Relaxed structures: SrPtAs

In SrPtAs, one Sr atom in 10 was replaced by K, Ca or Y. All runs used one cell of 30 atoms, in which the atoms and the lattice relaxed.

SrPtAs (I41md), relaxed in r2SCAN:
{"group": "I4_1md", "cell": {"a": 4.314, "c": 14.951}, "sites": [["As", "4a", 0, 0, 0.4182], ["Pt", "4a", 0, 0, 0.5841], ["Sr", "4a", 0, 0, 0.9997]]}

SrPtAs (I41md), relaxed in PBEsol:
{"group": "I4_1md", "cell": {"a": 4.275, "c": 14.866}, "sites": [["As", "4a", 0, 0, 0.4183], ["Pt", "4a", 0, 0, 0.584], ["Sr", "4a", 0, 0, 0.9997]]}

K substituting for Sr in SrPtAs (I41md), 1 in 10, relaxed in r2SCAN:
30
Lattice="-8.6747 4.327 0 -4.3374 -8.6542 0 -2.1687 6.4906 7.4298" pbc="T T T"
Sr -4.348 -4.337 0.013
Sr -8.664 0.01 0.013
K 0 0 0
As -6.543 -6.485 1.216
As -10.802 -2.158 1.224
As -6.506 -2.164 1.216
As -2.21 -2.169 1.224
As -6.469 2.158 1.216
Pt -6.516 -4.326 2.472
Pt -10.843 0 2.457
Pt -6.496 -0.001 2.472
Pt -2.21 -0.004 2.471
Pt -6.464 4.331 2.471
Sr -8.657 -2.168 3.749
Sr -4.355 -2.159 3.749
Sr -8.677 2.181 3.688
Sr -4.337 2.164 3.718
Sr -8.672 6.473 3.688
As -10.843 0 4.931
As -6.509 0.054 4.942
As -10.84 4.338 4.932
As -6.51 4.316 4.932
As -2.165 4.273 4.942
Pt -8.685 0.044 6.168
Pt -8.675 4.327 6.172
Pt -4.347 4.286 6.173
Pt -13.002 4.368 6.173
Pt -8.664 8.61 6.168
Sr -10.852 2.171 7.422
Sr -6.498 6.483 7.422

K substituting for Sr in SrPtAs (I41md), 1 in 10, relaxed in PBEsol:
30
Lattice="-8.5981 4.2871 0 -4.2994 -8.5748 0 -2.1493 6.4309 7.3888" pbc="T T T"
Sr -4.311 -4.296 0.017
Sr -8.586 0.008 0.017
As -6.489 -6.427 1.208
As -10.704 -2.14 1.214
As -6.449 -2.144 1.209
As -2.193 -2.147 1.214
As -6.409 2.139 1.208
Pt -10.748 0 2.443
Pt -6.458 -4.287 2.459
Pt -6.439 -0.001 2.459
Pt -2.194 -0.004 2.456
Pt -6.404 4.291 2.456
Sr -8.579 -2.149 3.731
Sr -4.318 -2.139 3.731
Sr -4.299 2.144 3.698
Sr -8.602 2.161 3.669
Sr -8.594 6.413 3.669
As -10.748 0 4.9
As -6.452 0.061 4.916
As -2.146 4.226 4.916
As -10.744 4.301 4.903
As -6.452 4.273 4.903
Pt -8.609 0.047 6.136
Pt -4.309 4.243 6.141
Pt -12.887 4.331 6.141
Pt -8.598 4.287 6.139
Pt -8.587 8.527 6.136
K -6.449 -2.144 7.387
Sr -10.754 2.151 7.379
Sr -6.442 6.423 7.379

Ca substituting for Sr in SrPtAs (I41md), 1 in 10, relaxed in r2SCAN:
30
Lattice="-8.5885 4.3012 0 -4.2941 -8.6021 0 -2.1472 6.4517 7.47" pbc="T T T"
Sr -8.587 -4.308 0.013
Sr -4.296 0.007 0.013
Ca -8.588 4.301 0.004
As -6.396 -6.465 1.218
As -10.78 -2.165 1.213
As -6.441 -2.15 1.226
As -2.103 -2.136 1.213
As -6.487 2.164 1.218
Pt -6.43 -4.311 2.48
Pt -10.735 0 2.468
Pt -6.453 0.01 2.48
Pt -2.109 0 2.467
Pt -6.48 4.301 2.467
Sr -8.6 -2.151 3.726
Sr -4.283 -2.15 3.726
Sr -4.294 2.151 3.74
Sr -8.587 2.144 3.756
Sr -8.59 6.459 3.756
As -10.735 0 4.958
As -6.44 -0.038 4.963
As -10.745 4.296 4.955
As -6.432 4.306 4.955
As -2.149 4.339 4.963
Pt -8.577 -0.036 6.224
Pt -12.896 4.262 6.225
Pt -8.588 4.301 6.214
Pt -4.281 4.34 6.225
Pt -8.6 8.638 6.224
Sr -6.435 2.154 7.462
Sr -10.742 6.448 7.462

Ca substituting for Sr in SrPtAs (I41md), 1 in 10, relaxed in PBEsol:
30
Lattice="-8.5128 4.2626 0 -4.2562 -8.525 0 -2.1283 6.3938 7.4298" pbc="T T T"
Sr -8.512 -4.27 0.015
Sr -4.257 0.008 0.015
Ca -8.513 4.263 0.003
As -6.335 -6.405 1.211
As -10.687 -2.144 1.207
As -6.384 -2.131 1.218
As -2.082 -2.119 1.207
As -6.434 2.143 1.211
Pt -6.372 -4.271 2.466
Pt -10.641 0 2.458
Pt -6.397 0.009 2.466
Pt -2.088 0.001 2.459
Pt -6.424 4.262 2.459
Sr -8.525 -2.132 3.703
Sr -4.244 -2.13 3.703
Sr -8.511 2.123 3.738
Sr -4.256 2.131 3.72
Sr -8.515 6.402 3.738
As -10.641 0 4.931
As -6.383 -0.04 4.933
As -10.649 4.256 4.928
As -6.376 4.27 4.928
As -2.129 4.302 4.933
Pt -8.502 -0.038 6.191
Pt -12.781 4.222 6.191
Pt -8.513 4.263 6.183
Pt -4.244 4.303 6.191
Pt -8.523 8.563 6.191
Sr -6.377 2.135 7.419
Sr -10.649 6.39 7.419

Y substituting for Sr in SrPtAs (I41md), 1 in 10, relaxed in r2SCAN:
30
Lattice="-8.5435 4.2883 0 -4.2737 -8.5805 0 -2.1349 6.4344 7.491" pbc="T T T"
Sr -8.534 -4.304 0.024
Sr -4.284 0.012 0.024
Y -8.544 4.288 0.015
As -6.314 -6.457 1.223
As -10.772 -2.172 1.215
As -6.409 -2.146 1.23
As -2.045 -2.12 1.215
As -6.503 2.165 1.223
Pt -6.387 -4.304 2.481
Pt -10.68 -0.002 2.473
Pt -6.43 0.012 2.481
Pt -2.053 0.003 2.466
Pt -6.491 4.286 2.466
Sr -8.574 -2.145 3.709
Sr -4.243 -2.147 3.709
Sr -4.272 2.144 3.747
Sr -8.544 2.122 3.791
Sr -8.543 6.455 3.791
As -6.405 -0.091 4.966
As -10.68 -0.002 4.982
As -10.701 4.279 4.97
As -6.386 4.298 4.97
As -2.139 4.379 4.966
Pt -8.544 4.288 6.23
Pt -8.517 -0.094 6.255
Pt -12.846 4.2 6.253
Pt -4.241 4.376 6.253
Pt -8.57 8.671 6.255
Sr -6.393 2.159 7.468
Sr -10.694 6.417 7.468

Y substituting for Sr in SrPtAs (I41md), 1 in 10, relaxed in PBEsol:
30
Lattice="-8.4669 4.2492 0 -4.2353 -8.502 0 -2.1158 6.3756 7.4517" pbc="T T T"
Sr -8.457 -4.267 0.031
Sr -4.245 0.014 0.031
Y -8.467 4.249 0.014
As -6.241 -6.396 1.214
As -10.687 -2.149 1.207
As -6.351 -2.126 1.223
As -2.015 -2.104 1.207
As -6.461 2.143 1.214
Pt -6.327 -4.265 2.471
Pt -10.584 -0.002 2.465
Pt -6.375 0.012 2.471
Pt -2.029 0.003 2.458
Pt -6.437 4.246 2.458
Sr -8.5 -2.126 3.684
Sr -4.202 -2.127 3.684
Sr -4.233 2.125 3.728
Sr -8.465 2.101 3.776
Sr -8.468 6.398 3.776
As -6.347 -0.102 4.937
As -10.602 4.234 4.941
As -6.332 4.264 4.941
As -2.12 4.351 4.937
As -10.584 -0.002 4.955
Pt -8.445 -0.098 6.221
Pt -12.726 4.157 6.218
Pt -8.467 4.249 6.203
Pt -4.208 4.342 6.218
Pt -8.489 8.597 6.221
Sr -6.332 2.142 7.423
Sr -10.602 6.356 7.423
